Relaxed structures: TiAl2

In TiAl2, one Ti atom in 8 was replaced by Nb, Mo or Hf. All runs used one cell of 24 atoms, in which the atoms and the lattice relaxed.

Nb substituting for Ti in TiAl2 (I41/amd), 1 in 8, relaxed in PBEsol (VASP):
24
Lattice="-3.9375 3.9334 0 -3.9376 -3.9335 0 1.9688 1.9668 12.0828" pbc="T T T"
Ti -3.937 -0.004 1.869
Ti 0 0.004 1.869
Al -1.974 -1.967 2.078
Al -1.964 1.967 2.078
Al -5.906 0 3.939
Al -1.969 0 3.938
Ti -3.938 -1.967 4.156
Nb -3.938 1.967 4.179
Al -1.976 -1.967 6.058
Al -3.938 -0.005 6.059
Al 0 0.005 6.059
Al -1.961 1.966 6.058
Ti -3.938 1.967 7.934
Ti 0 1.967 7.931
Al -1.969 0 8.136
Al -1.969 3.933 8.136
Al -3.939 0.001 9.992
Al -3.936 3.933 9.992
Ti -1.97 -1.964 10.198
Ti -1.968 1.964 10.198
Al -1.969 0 12.072
Al -3.938 1.967 12.08
Al 0 1.967 12.081
Al -1.969 3.933 12.07

Mo substituting for Ti in TiAl2 (I41/amd), 1 in 8, relaxed in PBEsol (VASP):
24
Lattice="-3.9153 3.9278 0 -3.9156 -3.9281 0 1.9578 1.964 12.0528" pbc="T T T"
Al -5.873 0 0.008
Al -1.958 0 0.008
Ti -3.915 -0.025 1.874
Ti -0.001 0.025 1.874
Al -5.85 1.963 2.101
Al -1.98 1.965 2.101
Al -5.873 0 3.93
Al -1.958 0 3.929
Ti -3.916 -1.964 4.137
Mo -3.915 1.964 4.223
Al -3.915 -0.001 6.02
Al 0 0.001 6.02
Al -5.87 1.964 6.015
Al -1.961 1.963 6.015
Ti -3.915 1.964 7.904
Ti 0 1.964 7.899
Al -1.958 0 8.102
Al -1.958 3.928 8.103
Al -3.918 0.001 9.967
Al -3.913 3.927 9.967
Ti -1.961 -1.961 10.171
Ti -1.955 1.96 10.171
Al -1.958 0 12.046
Al -1.958 3.928 12.049

Hf substituting for Ti in TiAl2 (I41/amd), 1 in 8, relaxed in PBEsol (VASP):
24
Lattice="-3.9572 3.9527 0 -3.9572 -3.9526 0 1.9786 1.9763 12.113" pbc="T T T"
Ti -3.958 0.001 1.861
Ti -3.957 3.951 1.861
Al -2.002 -1.976 2.06
Al -1.955 1.976 2.06
Al -5.936 0 3.947
Al -1.979 0 3.947
Hf -3.957 1.976 4.148
Ti -3.957 -1.976 4.173
Al -1.999 -1.976 6.095
Al -3.957 -0.017 6.099
Al 0 0.017 6.099
Al -1.959 1.976 6.095
Ti -3.957 1.976 7.959
Ti 0 1.976 7.973
Al -1.979 0 8.168
Al -1.979 3.953 8.167
Al -3.957 0.001 10.019
Al -0.001 -0.001 10.019
Ti -5.935 1.974 10.221
Ti -1.979 1.979 10.221
Al -1.979 0 12.094
Al -3.957 1.976 12.099
Al 0 1.976 12.099
Al -1.979 3.953 12.098
